Relaxed structures: Ti8Nb8Mo15Pb

A second Pb atom was put on Mo sites at different distances from the first, in Pb-doped TiNbMo2. All runs used one cell of 32 atoms, in which the atoms and the lattice relaxed.

Ti8Nb8Mo15Pb (Immm), relaxed in r2SCAN:
{"group": "Immm", "cell": {"a": 8.994, "b": 9.132, "c": 12.819}, "sites": [["Mo", "2a", 0, 0, 0], ["Mo", "2c", 0, 0, 0.5], ["Mo", "2d", 0, 0.5, 0], ["Mo", "4i", 0, 0, 0.2492], ["Mo", "4j", 0, 0.5, 0.2496], ["Mo", "8k", 0.25, 0.25, 0.25], ["Mo", "8n", 0.2489, 0.2499, 0], ["Nb", "8l", 0, 0.2412, 0.3711], ["Nb", "8l", 0, 0.2515, 0.1247], ["Pb", "2b", 0, 0.5, 0.5], ["Ti", "8m", 0.2411, 0, 0.1303], ["Ti", "8m", 0.2489, 0.5, 0.1239]]}

Ti8Nb8Mo15Pb (Immm), relaxed in PBEsol:
{"group": "Immm", "cell": {"a": 8.936, "b": 9.041, "c": 12.713}, "sites": [["Mo", "2b", 0, 0.5, 0.5], ["Mo", "2c", 0, 0, 0.5], ["Mo", "2d", 0, 0.5, 0], ["Mo", "4i", 0, 0, 0.2506], ["Mo", "4j", 0, 0.5, 0.251], ["Mo", "8k", 0.25, 0.25, 0.25], ["Mo", "8n", 0.2491, 0.2497, 0.5], ["Nb", "8l", 0, 0.2486, 0.3753], ["Nb", "8l", 0, 0.2584, 0.1288], ["Pb", "2a", 0, 0, 0], ["Ti", "8m", 0.2416, 0.5, 0.3702], ["Ti", "8m", 0.2492, 0, 0.3759]]}

Ti4Nb4Mo7Pb (Immm), close pair, relaxed in r2SCAN:
{"group": "Immm", "cell": {"a": 8.971, "b": 9.232, "c": 12.934}, "sites": [["Mo", "4i", 0, 0, 0.3755], ["Mo", "4j", 0, 0.5, 0.1237], ["Mo", "4j", 0, 0.5, 0.3757], ["Mo", "16o", 0.2498, 0.2512, 0.375], ["Nb", "4g", 0, 0.262, 0], ["Nb", "4h", 0, 0.2467, 0.5], ["Nb", "8l", 0, 0.259, 0.256], ["Pb", "4i", 0, 0, 0.1326], ["Ti", "4e", 0.236, 0.5, 0.5], ["Ti", "4f", 0.2491, 0, 0.5], ["Ti", "8m", 0.2395, 0.5, 0.2412]]}

Ti4Nb4Mo7Pb (Immm), close pair, relaxed in PBEsol:
{"group": "Immm", "cell": {"a": 8.913, "b": 9.147, "c": 12.807}, "sites": [["Mo", "4i", 0, 0, 0.3755], ["Mo", "4j", 0, 0.5, 0.1239], ["Mo", "4j", 0, 0.5, 0.3759], ["Mo", "16o", 0.2497, 0.2507, 0.375], ["Nb", "4g", 0, 0.2619, 0], ["Nb", "4h", 0, 0.2469, 0.5], ["Nb", "8l", 0, 0.2587, 0.2555], ["Pb", "4i", 0, 0, 0.1318], ["Ti", "4e", 0.2361, 0.5, 0.5], ["Ti", "4f", 0.2493, 0, 0.5], ["Ti", "8m", 0.2397, 0.5, 0.2422]]}

Ti4Nb4Mo7Pb (Cmmm), middle pair, relaxed in r2SCAN:
{"group": "Cmmm", "cell": {"a": 9.167, "b": 12.893, "c": 4.523}, "sites": [["Mo", "2c", 0, 0.5, 0.5], ["Mo", "4e", 0.25, 0.25, 0], ["Mo", "4g", 0.2481, 0, 0], ["Mo", "4j", 0, 0.2502, 0.5], ["Nb", "8q", 0.2402, 0.3715, 0.5], ["Pb", "2d", 0, 0, 0.5], ["Ti", "4i", 0, 0.1384, 0], ["Ti", "4i", 0, 0.3788, 0]]}

Ti4Nb4Mo7Pb (Cmmm), middle pair, relaxed in PBEsol:
{"group": "Cmmm", "cell": {"a": 9.094, "b": 12.791, "c": 4.482}, "sites": [["Mo", "2c", 0, 0.5, 0.5], ["Mo", "4e", 0.25, 0.25, 0], ["Mo", "4g", 0.2487, 0, 0], ["Mo", "4j", 0, 0.2501, 0.5], ["Nb", "8q", 0.2408, 0.3716, 0.5], ["Pb", "2d", 0, 0, 0.5], ["Ti", "4i", 0, 0.1378, 0], ["Ti", "4i", 0, 0.3783, 0]]}

Ti4Nb4Mo7Pb (Imma), far pair, relaxed in r2SCAN:
{"group": "Imma", "cell": {"a": 9.0, "b": 9.207, "c": 12.878}, "sites": [["Mo", "4e", 0, 0.25, 0.374], ["Mo", "4e", 0, 0.25, 0.624], ["Mo", "4e", 0, 0.25, 0.8756], ["Mo", "16j", 0.25, 0.0013, 0.3751], ["Nb", "4a", 0, 0, 0], ["Nb", "4b", 0, 0, 0.5], ["Nb", "8h", 0, 0.0095, 0.7468], ["Pb", "4e", 0, 0.25, 0.1249], ["Ti", "4c", 0.25, 0.25, 0.25], ["Ti", "4d", 0.25, 0.25, 0.75], ["Ti", "8i", 0.2406, 0.25, 0.5065]]}

Ti4Nb4Mo7Pb (Imma), far pair, relaxed in PBEsol:
{"group": "Imma", "cell": {"a": 8.947, "b": 9.108, "c": 12.775}, "sites": [["Mo", "4e", 0, 0.25, 0.1257], ["Mo", "4e", 0, 0.25, 0.6249], ["Mo", "4e", 0, 0.25, 0.8763], ["Mo", "16j", 0.25, 0.0007, 0.375], ["Nb", "4a", 0, 0, 0], ["Nb", "4b", 0, 0, 0.5], ["Nb", "8h", 0, 0.0093, 0.7534], ["Pb", "4e", 0, 0.25, 0.3748], ["Ti", "4c", 0.25, 0.25, 0.25], ["Ti", "4d", 0.25, 0.25, 0.75], ["Ti", "8i", 0.2412, 0.25, 0.994]]}
